Relaxed structures: Sc3Se

Films of Sc3Se were cut with (100) or (110) faces. Each has the bulk's composition, and bare surfaces. The in-plane lattice was held at the bulk's, and all atoms relaxed.

Sc3Se (I-4), relaxed in PBEsol:
{"group": "I-4", "cell": {"a": 11.026, "c": 5.362}, "sites": [["Sc", "8g", 0.0317, 0.137, 0.7737], ["Sc", "8g", 0.0823, 0.6078, 0.9903], ["Sc", "8g", 0.178, 0.7163, 0.4947], ["Se", "8g", 0.0445, 0.2003, 0.2801]]}

Sc3Se (I-4), relaxed in r2SCAN:
{"group": "I-4", "cell": {"a": 11.17, "c": 5.439}, "sites": [["Sc", "8g", 0.0333, 0.1369, 0.2755], ["Sc", "8g", 0.0838, 0.6068, 0.4883], ["Sc", "8g", 0.1764, 0.7142, 0.9941], ["Se", "8g", 0.0463, 0.1981, 0.7821]]}

The (100) surface of Sc3Se (I-4), 11.0 Å film, relaxed in PBEsol:
32
Lattice="5.3619 0 0 0 11.0263 0 0 0 23.3265" pbc="T T F"
Se 3.847 2.15 6.614
Sc 1.216 1.651 6.655
Sc 0.169 6.424 7.218
Sc 2.741 4.613 7.46
Sc 4.153 10.773 7.831
Sc 2.726 7.885 8.07
Se 1.478 10.444 8.117
Sc 0.002 3.562 8.579
Sc 2.604 1.982 9.285
Se 4.169 5.985 9.48
Sc 5.342 8.612 9.661
Sc 1.482 5.868 10.117
Sc 5.241 0.942 10.536
Sc 2.697 9.824 10.685
Se 1.16 3.314 11.215
Sc 3.869 3.994 11.319
Sc 3.869 7.033 12.008
Se 1.16 7.712 12.112
Sc 2.697 1.202 12.641
Sc 5.241 10.084 12.791
Sc 1.482 5.158 13.21
Sc 5.342 2.414 13.666
Se 4.169 5.042 13.847
Sc 2.604 9.044 14.042
Sc 0.002 7.465 14.747
Se 1.478 0.582 15.21
Sc 2.726 3.141 15.257
Sc 4.153 0.253 15.496
Sc 2.741 6.413 15.867
Sc 0.169 4.602 16.109
Se 3.847 8.877 16.713
Sc 1.216 9.375 16.671

The (100) surface of Sc3Se (I-4), 11.0 Å film, relaxed in r2SCAN:
32
Lattice="5.4385 0 0 0 11.172 0 0 0 23.3265" pbc="T T F"
Sc 1.292 1.659 6.529
Se 3.94 2.124 6.537
Sc 0.222 6.358 7.159
Sc 2.778 4.582 7.433
Se 1.712 10.482 7.814
Sc 2.819 7.923 7.95
Sc 4.42 11.016 7.955
Sc 5.416 3.495 8.563
Sc 2.485 1.882 9.333
Se 4.234 5.999 9.449
Sc 5.43 8.626 9.561
Sc 1.522 5.9 10.064
Sc 2.684 9.954 10.54
Sc 5.094 1.12 10.739
Se 1.088 3.396 11.266
Sc 3.81 4.006 11.355
Sc 3.81 7.166 11.972
Se 1.088 7.776 12.061
Sc 5.094 10.052 12.588
Sc 2.684 1.218 12.787
Sc 1.522 5.272 13.263
Sc 5.43 2.546 13.765
Se 4.234 5.173 13.877
Sc 2.485 9.29 13.994
Sc 5.416 7.677 14.764
Sc 4.42 0.156 15.372
Sc 2.819 3.249 15.377
Se 1.712 0.69 15.513
Sc 2.778 6.59 15.893
Sc 0.222 4.814 16.167
Se 3.94 9.048 16.789
Sc 1.292 9.513 16.797

The (110) surface of Sc3Se (I-4), 7.8 Å film, relaxed in PBEsol:
16
Lattice="5.3619 0 0 -2.6809 7.7967 0 0 0 19.1546" pbc="T T F"
Sc 2.776 3.898 6.628
Se 4.173 1.651 6.901
Se -1.187 6.146 6.897
Sc 1.476 1.034 7.09
Sc 1.478 6.762 7.092
Sc 0.14 3.899 8.045
Sc 4.928 0.916 9.568
Sc 2.426 2.454 9.595
Sc 2.425 5.34 9.596
Sc -0.436 6.881 9.567
Sc 0.108 3.899 11.11
Sc 1.434 1.034 12.067
Sc 1.434 6.765 12.064
Se 4.129 1.654 12.229
Se -1.232 6.143 12.228
Sc 2.738 3.9 12.557
